Relaxed structures: LaSe2

In LaSe2, every Se atom was replaced by S or Te. Each began in the structure of LaSe2, and the atoms and the lattice relaxed within its symmetry.

LaSe2 (P21/c), relaxed in r2SCAN (our DFT code):
{"group": "P2_1/c", "cell": {"a": 8.623, "b": 4.286, "c": 8.562, "beta": 90.22}, "sites": [["La", "4e", 0.2234, 0.2195, 0.3727], ["Se", "4e", 0.1342, 0.7409, 0.1256], ["Se", "4e", 0.4975, 0.6736, 0.3845]]}

LaSe2 (P21/c), relaxed in PBEsol+D3(BJ) (VASP):
{"group": "P2_1/c", "cell": {"a": 8.388, "b": 4.148, "c": 8.297, "beta": 90.03}, "sites": [["La", "4e", 0.2238, 0.2292, 0.3733], ["Se", "4e", 0.1363, 0.7448, 0.1248], ["Se", "4e", 0.499, 0.6924, 0.3806]]}

LaS2 (P21/c), relaxed in r2SCAN (our DFT code):
{"group": "P2_1/c", "cell": {"a": 8.215, "b": 4.15, "c": 8.226, "beta": 90.08}, "sites": [["La", "4e", 0.2232, 0.2082, 0.3695], ["S", "4e", 0.1347, 0.7353, 0.126], ["S", "4e", 0.4974, 0.6499, 0.3955]]}

LaS2 (P21/c), relaxed in PBEsol+D3(BJ) (VASP):
{"group": "P2_1/c", "cell": {"a": 8.014, "b": 4.022, "c": 7.968, "beta": 90.33}, "sites": [["La", "4e", 0.2234, 0.7167, 0.1303], ["S", "4e", 0.1364, 0.2401, 0.3755], ["S", "4e", 0.4988, 0.1597, 0.1074]]}

LaTe2 (P21/c), relaxed in r2SCAN (our DFT code):
{"group": "P2_1/c", "cell": {"a": 9.247, "b": 4.585, "c": 9.234, "beta": 90.09}, "sites": [["La", "4e", 0.2263, 0.2308, 0.3741], ["Te", "4e", 0.133, 0.7449, 0.1251], ["Te", "4e", 0.4989, 0.7061, 0.3776]]}

LaTe2 (P21/c), relaxed in PBEsol (our DFT code):
{"group": "P2_1/c", "cell": {"a": 9.079, "b": 4.501, "c": 9.033, "beta": 90.02}, "sites": [["La", "4e", 0.2268, 0.2409, 0.3748], ["Te", "4e", 0.135, 0.7478, 0.1249], ["Te", "4e", 0.4999, 0.7275, 0.3758]]}

LaS2 (P21/c), held on the lattice of LaSe2, relaxed in r2SCAN (our DFT code):
{"group": "P2_1/c", "cell": {"a": 8.624, "b": 4.287, "c": 8.562, "beta": 90.22}, "sites": [["La", "4e", 0.2238, 0.1922, 0.3685], ["S", "4e", 0.1331, 0.7214, 0.1307], ["S", "4e", 0.4939, 0.6364, 0.3965]]}

LaS2 (P21/c), held on the lattice of LaSe2, relaxed in PBEsol (our DFT code):
{"group": "P2_1/c", "cell": {"a": 8.503, "b": 4.205, "c": 8.405, "beta": 90.1}, "sites": [["La", "4e", 0.2235, 0.2046, 0.3713], ["S", "4e", 0.1343, 0.7314, 0.1286], ["S", "4e", 0.4957, 0.6436, 0.3949]]}
